Relaxed structures: Si3GeSn2

Films of Si3GeSn2 with (11-20) faces were cut to different thicknesses. Hydrogen caps every broken bond. The in-plane lattice was held at the bulk's, and all atoms relaxed.

The (11-20) surface of Si3GeSn2 (P3m1), 4.2 Å film, hydrogen-capped, relaxed in PBE (Quantum ESPRESSO):
24
Lattice="10.2949 0 0 0 7.2364 0 0 0 17.916" pbc="T T F"
H 1.338 5.046 6.532
H 4.746 0.527 6.647
H 1.28 1.967 6.604
H 4.658 4.574 6.558
H 8.279 3.105 6.804
H 7.992 6.523 6.791
Ge 1.814 1.203 7.846
Si 4.214 1.234 7.863
Sn 5.146 3.656 7.948
Sn 0.842 5.984 7.908
Si 7.756 3.697 8.086
Si 8.53 5.944 8.072
Si 7.756 0.079 9.831
Si 8.53 2.326 9.844
Sn 5.146 0.038 9.968
Sn 0.842 2.365 10.008
Ge 1.814 4.821 10.07
Si 4.214 4.853 10.053
H 7.992 2.905 11.125
H 8.279 6.724 11.112
H 4.746 4.145 11.269
H 1.28 5.585 11.312
H 4.658 0.956 11.358
H 1.338 1.428 11.384

The (11-20) surface of Si3GeSn2 (P3m1), 6.3 Å film, hydrogen-capped, relaxed in PBE (Quantum ESPRESSO):
30
Lattice="10.2949 0 0 0 7.2364 0 0 0 20.0038" pbc="T T F"
H 1.214 5.087 6.439
H 4.752 4.518 6.479
H 1.318 2.029 6.589
H 4.756 0.46 6.665
H 8.377 3.121 6.891
H 7.877 6.525 6.893
Ge 1.819 1.212 7.814
Sn 0.79 6.018 7.846
Si 4.228 1.211 7.858
Sn 5.187 3.624 7.903
Si 7.794 3.677 8.163
Si 8.486 5.973 8.156
Sn 5.11 0.019 10.002
Si 7.754 0.049 10.002
Sn 0.882 2.383 10.002
Si 8.538 2.362 10.002
Si 4.214 4.812 10.002
Ge 1.803 4.862 10.002
Si 7.794 3.677 11.841
Si 8.486 5.973 11.848
Si 4.228 1.211 12.146
Sn 5.187 3.624 12.1
Ge 1.819 1.212 12.19
Sn 0.79 6.018 12.158
H 8.377 3.121 13.113
H 7.877 6.525 13.111
H 4.756 0.46 13.339
H 1.318 2.029 13.415
H 4.752 4.518 13.525
H 1.214 5.087 13.565

The (11-20) surface of Si3GeSn2 (P3m1), 8.4 Å film, hydrogen-capped, relaxed in PBE (Quantum ESPRESSO):
36
Lattice="10.2949 0 0 0 7.2364 0 0 0 22.0915" pbc="T T F"
H 4.803 4.501 6.443
H 1.144 5.106 6.379
H 1.345 2.039 6.549
H 4.745 0.449 6.643
H 8.44 3.111 6.979
H 7.817 6.533 6.981
Ge 1.816 1.219 7.785
Si 4.232 1.202 7.842
Sn 0.77 6.032 7.803
Sn 5.208 3.608 7.878
Si 7.8 3.674 8.223
Si 8.48 5.977 8.215
Ge 1.81 4.857 9.935
Sn 5.124 0.01 9.991
Sn 0.861 2.395 9.971
Si 4.219 4.809 9.959
Si 7.774 0.03 10.09
Si 8.514 2.382 10.09
Si 7.774 3.648 12.001
Si 8.514 6 12.002
Si 4.219 1.191 12.132
Sn 5.124 3.628 12.101
Sn 0.861 6.013 12.121
Ge 1.81 1.239 12.157
Si 7.8 0.056 13.869
Si 8.48 2.359 13.876
Si 4.232 4.82 14.25
Sn 5.208 7.226 14.214
Sn 0.77 2.414 14.288
Ge 1.816 4.837 14.306
H 7.817 2.915 15.11
H 8.44 6.729 15.112
H 4.745 4.067 15.448
H 1.345 5.657 15.543
H 4.803 0.883 15.648
H 1.144 1.488 15.713
